Relaxed structures: PbSnSb2

In PbSnSb2, every Sb atom was replaced by P, As or Bi. Each began in the structure of PbSnSb2, and the atoms and the lattice relaxed within its symmetry.

PbSnBi2 (R3m), held on the lattice of PbSnSb2, relaxed in PBE+D3(BJ) (VASP):
{"group": "R3m", "cell": {"a": 4.436, "c": 28.168}, "sites": [["Bi", "3a", 0, 0, 0.1124], ["Bi", "3a", 0, 0, 0.6252], ["Pb", "3a", 0, 0, 0.5034], ["Sn", "3a", 0, 0, 0.0089]]}
